Relaxed structures: AlCu

Biaxial strain was applied to AlCu in the (110) plane. Positive strain is tensile. The atoms and the rest of the lattice relaxed, so that the only stress is the imposed one.

AlCu (P4/mmm), -2% biaxial strain in the (110) plane, relaxed in PBE (our DFT code):
{"group": "Cmmm", "cell": {"a": 3.966, "b": 4.091, "c": 3.222}, "sites": [["Al", "2c", 0, 0.5, 0.5], ["Cu", "2a", 0, 0, 0]]}

AlCu (P4/mmm), -2% biaxial strain in the (110) plane, relaxed in r2SCAN (our DFT code):
{"group": "Cmmm", "cell": {"a": 3.935, "b": 4.061, "c": 3.159}, "sites": [["Al", "2c", 0, 0.5, 0.5], ["Cu", "2a", 0, 0, 0]]}

AlCu (P4/mmm), -2% biaxial strain in the (110) plane, relaxed in PBEsol (SIESTA):
{"group": "Cmmm", "cell": {"a": 3.927, "b": 4.049, "c": 3.202}, "sites": [["Al", "2c", 0, 0.5, 0.5], ["Cu", "2a", 0, 0, 0]]}

AlCu (P4/mmm), -1% biaxial strain in the (110) plane, relaxed in PBE (our DFT code):
{"group": "Cmmm", "cell": {"a": 4.007, "b": 4.068, "c": 3.255}, "sites": [["Al", "2c", 0, 0.5, 0.5], ["Cu", "2a", 0, 0, 0]]}

AlCu (P4/mmm), -1% biaxial strain in the (110) plane, relaxed in r2SCAN (our DFT code):
{"group": "Cmmm", "cell": {"a": 3.975, "b": 4.038, "c": 3.191}, "sites": [["Al", "2c", 0, 0.5, 0.5], ["Cu", "2a", 0, 0, 0]]}

AlCu (P4/mmm), -1% biaxial strain in the (110) plane, relaxed in PBEsol (SIESTA):
{"group": "Cmmm", "cell": {"a": 3.967, "b": 4.027, "c": 3.235}, "sites": [["Al", "2c", 0, 0.5, 0.5], ["Cu", "2a", 0, 0, 0]]}

AlCu (P4/mmm), +1% biaxial strain in the (110) plane, relaxed in PBE (our DFT code):
{"group": "Cmmm", "cell": {"a": 4.024, "b": 4.087, "c": 3.321}, "sites": [["Al", "2c", 0, 0.5, 0.5], ["Cu", "2a", 0, 0, 0]]}

AlCu (P4/mmm), +1% biaxial strain in the (110) plane, relaxed in r2SCAN (our DFT code):
{"group": "Cmmm", "cell": {"a": 3.996, "b": 4.056, "c": 3.256}, "sites": [["Al", "2c", 0, 0.5, 0.5], ["Cu", "2a", 0, 0, 0]]}

AlCu (P4/mmm), +1% biaxial strain in the (110) plane, relaxed in PBEsol (SIESTA):
{"group": "Cmmm", "cell": {"a": 3.985, "b": 4.047, "c": 3.3}, "sites": [["Al", "2c", 0, 0.5, 0.5], ["Cu", "2a", 0, 0, 0]]}

AlCu (P4/mmm), +2% biaxial strain in the (110) plane, relaxed in PBE (our DFT code):
{"group": "Cmmm", "cell": {"a": 4.002, "b": 4.128, "c": 3.354}, "sites": [["Al", "2c", 0, 0.5, 0.5], ["Cu", "2a", 0, 0, 0]]}

AlCu (P4/mmm), +2% biaxial strain in the (110) plane, relaxed in PBEsol (VASP):
{"group": "Cmmm", "cell": {"a": 3.967, "b": 4.091, "c": 3.302}, "sites": [["Al", "2c", 0, 0.5, 0.5], ["Cu", "2a", 0, 0, 0]]}

AlCu (P4/mmm), +2% biaxial strain in the (110) plane, relaxed in r2SCAN (our DFT code):
{"group": "Cmmm", "cell": {"a": 3.974, "b": 4.096, "c": 3.288}, "sites": [["Al", "2c", 0, 0.5, 0.5], ["Cu", "2a", 0, 0, 0]]}

AlCu (P4/mmm), +2% biaxial strain in the (110) plane, other dimensions held, relaxed in PBE (our DFT code):
{"group": "Cmmm", "cell": {"a": 4.047, "b": 4.128, "c": 3.354}, "sites": [["Al", "2c", 0, 0.5, 0.5], ["Cu", "2a", 0, 0, 0]]}

AlCu (P4/mmm), +2% biaxial strain in the (110) plane, other dimensions held, relaxed in r2SCAN (our DFT code):
{"group": "Cmmm", "cell": {"a": 4.015, "b": 4.096, "c": 3.288}, "sites": [["Al", "2c", 0, 0.5, 0.5], ["Cu", "2a", 0, 0, 0]]}

AlCu (P4/mmm), +2% biaxial strain in the (110) plane, other dimensions held, relaxed in PBEsol (SIESTA):
{"group": "Cmmm", "cell": {"a": 4.007, "b": 4.087, "c": 3.333}, "sites": [["Al", "2c", 0, 0.5, 0.5], ["Cu", "2a", 0, 0, 0]]}
